Crystal record: HfZrSi2S8 (P422)

HfZrSi2S8 was modelled from HfZrTi2O8 (P222; itself made from HfO2 by substitution) by replacing O by S, then replacing Ti by Si.

Method
Structure relaxed by PBEsol in the program VASP. Relaxed separately: the machine-learned potential PET-MAD-S 1.6.

Computing times, on virtual CPUs of a shared server
Method | k-points | One run
PBEsol (VASP) | 5×5×5 | 2.6 min on 1 CPU
PET-MAD-S 1.6 | n/a | under 1 s on 1 CPU
One run is the wall time to compute the 12-atom cell from scratch, at fixed geometry with those k-points, plus any analysis of its bands, orbitals and charges, which differs between methods.

The formation energy's elemental references include the S8 molecule.

Structure
The crystal is tetragonal (P422). Its primitive cell in extended XYZ format, in Å:
12
Lattice="5.479 0 0 0 6.2677 0 0 0 6.2677" pbc="T T T"
S 4.153 1.176 4.296
S 1.326 1.972 5.092
S 1.326 1.176 1.972
S 4.153 1.972 1.176
S 1.326 5.092 4.296
S 4.153 4.296 5.092
S 4.153 5.092 1.972
S 1.326 4.296 1.176
Si 2.739 0 3.134
Si 2.739 3.134 0
Zr 0 0 0
Hf 0 3.134 3.134

Hf has 8 S at 2.63 Å; Zr has 8 S at 2.65 Å; Si has 4 S at 2.17 Å.

Properties
Method | Band gap (eV) | Formation energy (eV/atom) | Volume per atom (Å³) | Bulk modulus (GPa)
PBEsol | 0.12 | −0.986 | 17.94 | n/a
PET-MAD-S 1.6 | n/a | −1.073 | 18.57 | 106

The PBEsol gap is so narrow that the bands may be crossed or inverted.

Stability
At 0 K, PET-MAD-S 1.6 finds no imaginary vibration at the zone centre.